Relaxed structures: IrO2

In IrO2, one Ir atom in 8 was replaced by Na, Sc or Re. All runs used one cell of 24 atoms, in which the atoms and the lattice relaxed.

IrO2 (P42/mnm), relaxed in rMS-RPBEl (VASP):
{"group": "P4_2/mnm", "cell": {"a": 4.523, "c": 3.176}, "sites": [["Ir", "2a", 0, 0, 0], ["O", "4g", 0.1914, 0.1914, 0.5]]}

Na substituting for Ir in IrO2 (P42/mnm), 1 in 8, relaxed in r2SCAN (our DFT code):
{"group": "Immm", "cell": {"a": 6.356, "b": 6.442, "c": 12.619}, "sites": [["Ir", "2c", 0, 0, 0.5], ["Ir", "4i", 0, 0, 0.2494], ["Ir", "4j", 0, 0.5, 0.1211], ["Ir", "4j", 0, 0.5, 0.372], ["Na", "2a", 0, 0, 0], ["O", "4g", 0, 0.3201, 0], ["O", "4h", 0, 0.3097, 0.5], ["O", "8l", 0, 0.3089, 0.2486], ["O", "8m", 0.1932, 0, 0.3747], ["O", "8m", 0.2043, 0, 0.1359]]}

Na substituting for Ir in IrO2 (P42/mnm), 1 in 8, relaxed in PBEsol (VASP):
{"group": "Immm", "cell": {"a": 6.363, "b": 6.435, "c": 12.649}, "sites": [["Ir", "2c", 0, 0, 0.5], ["Ir", "4i", 0, 0, 0.2498], ["Ir", "4j", 0, 0.5, 0.1215], ["Ir", "4j", 0, 0.5, 0.372], ["Na", "2a", 0, 0, 0], ["O", "4g", 0, 0.32, 0], ["O", "4h", 0, 0.3098, 0.5], ["O", "8l", 0, 0.3091, 0.2486], ["O", "8m", 0.1927, 0, 0.3749], ["O", "8m", 0.2031, 0, 0.1357]]}

Na substituting for Ir in IrO2 (P42/mnm), 1 in 8, relaxed in rMS-RPBEl (VASP):
{"group": "Immm", "cell": {"a": 6.413, "b": 6.507, "c": 12.707}, "sites": [["Ir", "2c", 0, 0, 0.5], ["Ir", "4i", 0, 0, 0.2499], ["Ir", "4j", 0, 0.5, 0.1211], ["Ir", "4j", 0, 0.5, 0.3714], ["Na", "2a", 0, 0, 0], ["O", "4g", 0, 0.321, 0], ["O", "4h", 0, 0.3099, 0.5], ["O", "8l", 0, 0.309, 0.2484], ["O", "8m", 0.1932, 0, 0.375], ["O", "8m", 0.2045, 0, 0.1364]]}

Sc substituting for Ir in IrO2 (P42/mnm), 1 in 8, relaxed in r2SCAN (our DFT code):
{"group": "Immm", "cell": {"a": 6.388, "b": 6.404, "c": 12.646}, "sites": [["Ir", "2c", 0, 0, 0.5], ["Ir", "4i", 0, 0, 0.2509], ["Ir", "4j", 0, 0.5, 0.1237], ["Ir", "4j", 0, 0.5, 0.3728], ["O", "4g", 0, 0.3157, 0], ["O", "4h", 0, 0.3093, 0.5], ["O", "8l", 0, 0.3081, 0.25], ["O", "8m", 0.1936, 0, 0.3755], ["O", "8m", 0.1966, 0, 0.1294], ["Sc", "2a", 0, 0, 0]]}

Sc substituting for Ir in IrO2 (P42/mnm), 1 in 8, relaxed in PBEsol (VASP):
{"group": "Immm", "cell": {"a": 6.387, "b": 6.397, "c": 12.658}, "sites": [["Ir", "2c", 0, 0, 0.5], ["Ir", "4i", 0, 0, 0.2508], ["Ir", "4j", 0, 0.5, 0.1238], ["Ir", "4j", 0, 0.5, 0.3729], ["O", "4g", 0, 0.3157, 0], ["O", "4h", 0, 0.3096, 0.5], ["O", "8l", 0, 0.3084, 0.2499], ["O", "8m", 0.1932, 0, 0.3755], ["O", "8m", 0.196, 0, 0.1291], ["Sc", "2a", 0, 0, 0]]}

Sc substituting for Ir in IrO2 (P42/mnm), 1 in 8, relaxed in rMS-RPBEl (VASP):
{"group": "Immm", "cell": {"a": 6.443, "b": 6.462, "c": 12.718}, "sites": [["Ir", "2c", 0, 0, 0.5], ["Ir", "4i", 0, 0, 0.2511], ["Ir", "4j", 0, 0.5, 0.1237], ["Ir", "4j", 0, 0.5, 0.3726], ["O", "4g", 0, 0.3165, 0], ["O", "4h", 0, 0.3094, 0.5], ["O", "8l", 0, 0.3082, 0.2499], ["O", "8m", 0.1937, 0, 0.3756], ["O", "8m", 0.197, 0, 0.1297], ["Sc", "2a", 0, 0, 0]]}

Re substituting for Ir in IrO2 (P42/mnm), 1 in 8, spin-polarized, relaxed in r2SCAN (our DFT code):
{"group": "Immm", "cell": {"a": 6.356, "b": 6.382, "c": 12.638}, "sites": [["Ir", "2c", 0, 0, 0.5], ["Ir", "4i", 0, 0, 0.2506], ["Ir", "4j", 0, 0.5, 0.1247], ["Ir", "4j", 0, 0.5, 0.3739], ["O", "4e", 0.1963, 0.5, 0.5], ["O", "4f", 0.1923, 0.5, 0], ["O", "8l", 0, 0.1894, 0.1217], ["O", "8l", 0, 0.1916, 0.3754], ["O", "8m", 0.1918, 0.5, 0.2494], ["Re", "2a", 0, 0, 0]]}

Re substituting for Ir in IrO2 (P42/mnm), 1 in 8, spin-polarized, relaxed in PBEsol (VASP):
{"group": "Immm", "cell": {"a": 6.346, "b": 6.367, "c": 12.669}, "sites": [["Ir", "2c", 0, 0, 0.5], ["Ir", "4i", 0, 0, 0.2507], ["Ir", "4j", 0, 0.5, 0.1251], ["Ir", "4j", 0, 0.5, 0.3742], ["O", "4e", 0.1949, 0.5, 0.5], ["O", "4f", 0.1914, 0.5, 0], ["O", "8l", 0, 0.1884, 0.1229], ["O", "8l", 0, 0.1918, 0.3756], ["O", "8m", 0.1913, 0.5, 0.2495], ["Re", "2a", 0, 0, 0]]}

Re substituting for Ir in IrO2 (P42/mnm), 1 in 8, spin-polarized, relaxed in rMS-RPBEl (VASP):
{"group": "Immm", "cell": {"a": 6.399, "b": 6.426, "c": 12.71}, "sites": [["Ir", "2c", 0, 0, 0.5], ["Ir", "4i", 0, 0, 0.2507], ["Ir", "4j", 0, 0.5, 0.1249], ["Ir", "4j", 0, 0.5, 0.3741], ["O", "4e", 0.196, 0.5, 0.5], ["O", "4f", 0.192, 0.5, 0], ["O", "8l", 0, 0.1887, 0.1226], ["O", "8l", 0, 0.1921, 0.3756], ["O", "8m", 0.1918, 0.5, 0.2494], ["Re", "2a", 0, 0, 0]]}
